Monoclinic Li2YScSe2S2 from first principles

Li2YScSe2S2 was modelled from Li2YScSe4 (P2/m) by replacing 50% of the Se by S in an ordered pattern.

Method
The geometry is from r2SCAN (500 eV cutoff) under symmetry constraints. Single-point runs followed with the hybrid HSE06. Values from PBEsol follow a separate relaxation.

Computing times, on virtual CPUs of a shared AMD EPYC server
Method | k-points | One run
r2SCAN | 4×6×4 | 45 s on 1 CPU
PBEsol | 4×6×4 | 27 s on 1 CPU
r2SCAN+D3(BJ)-ATM | 4×6×4 | 27 s on 1 CPU
HSE06 | 2×4×2 | 45 s on 1 CPU
PBE0-1/3 | 2×4×2 | 52 s on 1 CPU
One run is the wall time to compute the 8-atom cell from scratch, at fixed geometry with those k-points, plus any analysis of its bands, orbitals and charges, which differs between methods.

The formation energy's elemental references include the S8 molecule.

Structure
The crystal is monoclinic (P2/m). Its primitive cell in fractional coordinates:
a, b, c = 6.702, 3.883, 6.741 Å; α, β, γ = 90°, 110.19°, 90°
Li 0 0 0
Li 0 0.5 0.5
Sc 0.5 0 0.5
S 0.2657 0 0.7392
S 0.7343 0 0.2608
Se 0.2452 0.5 0.2583
Se 0.7548 0.5 0.7417
Y 0.5 0.5 0

Y has 4 S at 2.72 and 2 Se at 2.83 Å; Sc has 2 S at 2.61 and 4 Se at 2.72 Å.

Properties
Property | r2SCAN | HSE06 | PBEsol
Band gap (eV) | 1.86 | 2.42 | 1.30
Formation energy (eV/atom) | −1.989 | n/a | −1.763
Volume per atom (Å³) | 20.58 | n/a | 19.79
Bulk modulus (GPa) | n/a | n/a | 51
Harmonic-mean hole mass (m_e) | 0.60 | n/a | 0.53
Long-wavelength refractive index | 2.47 | n/a | 2.69

In r2SCAN the gap is nearly direct; the valence edge is mainly Se p and S p; the conduction edge is mainly Sc d and Y d. PBE0-1/3 typically makes a semiconductor's gap 1.1 eV too wide. The hybrid PBE0-1/3 in a DFT program disagrees on the band gap, giving 3.68 eV.

Stability
At 0 K, r2SCAN finds it unstable, with imaginary vibration at the zone centre (down to 56i cm⁻¹). Its r2SCAN energy of mixing from Li2YScSe4 and Li2YScS4 in the P2/m structure is +3 meV/atom.